Relaxed structures: Li4Zn3

The crystal structure of Li4Zn3 was changed from I4/mmm to C2/m, R-3m or P6/mmm. The composition was held, and the atoms and the lattice relaxed within each structure's symmetry.

Li4Zn3 (I4/mmm), relaxed in WC (SIESTA):
{"group": "I4/mmm", "cell": {"a": 2.917, "c": 23.472}, "sites": [["Li", "4e", 0, 0, 0.1511], ["Li", "4e", 0, 0, 0.4298], ["Zn", "2a", 0, 0, 0], ["Zn", "4e", 0, 0, 0.2828]]}

Li4Zn3 (R-3m), started as C2/m, relaxed in PBEsol (VASP):
{"group": "R-3m", "cell": {"a": 4.344, "c": 18.374}, "sites": [["Li", "6c", 0, 0, 0.28], ["Li", "6c", 0, 0, 0.4298], ["Zn", "3a", 0, 0, 0], ["Zn", "6c", 0, 0, 0.1404]]}

Li4Zn3 (R-3m), started as C2/m, relaxed in WC (SIESTA):
{"group": "R-3m", "cell": {"a": 4.276, "c": 18.262}, "sites": [["Li", "6c", 0, 0, 0.2804], ["Li", "6c", 0, 0, 0.43], ["Zn", "3a", 0, 0, 0], ["Zn", "6c", 0, 0, 0.1411]]}

Li4Zn3 (R-3m), started as R-3m, relaxed in r2SCAN (VASP):
{"group": "R-3m", "cell": {"a": 4.302, "c": 19.436}, "sites": [["Li", "6c", 0, 0, 0.1384], ["Li", "6c", 0, 0, 0.4172], ["Zn", "3a", 0, 0, 0], ["Zn", "6c", 0, 0, 0.2843]]}

Li4Zn3 (R-3m), started as R-3m, relaxed in PBEsol (VASP):
{"group": "R-3m", "cell": {"a": 4.283, "c": 19.361}, "sites": [["Li", "6c", 0, 0, 0.1381], ["Li", "6c", 0, 0, 0.418], ["Zn", "3a", 0, 0, 0], ["Zn", "6c", 0, 0, 0.2848]]}

Li4Zn3 (R-3m), started as R-3m, relaxed in WC (SIESTA):
{"group": "R-3m", "cell": {"a": 4.234, "c": 19.036}, "sites": [["Li", "6c", 0, 0, 0.1385], ["Li", "6c", 0, 0, 0.4184], ["Zn", "3a", 0, 0, 0], ["Zn", "6c", 0, 0, 0.2854]]}

Li4Zn3 (P6/mmm), relaxed in PBEsol (VASP):
{"group": "P6/mmm", "cell": {"a": 5.051, "c": 4.907}, "sites": [["Li", "2c", "1/3", "2/3", 0], ["Li", "2e", 0, 0, 0.2589], ["Zn", "3g", 0, 0.5, 0.5]]}

Li4Zn3 (P6/mmm), relaxed in WC (SIESTA):
{"group": "P6/mmm", "cell": {"a": 5.002, "c": 4.805}, "sites": [["Li", "2c", "1/3", "2/3", 0], ["Li", "2e", 0, 0, 0.2571], ["Zn", "3g", 0, 0.5, 0.5]]}
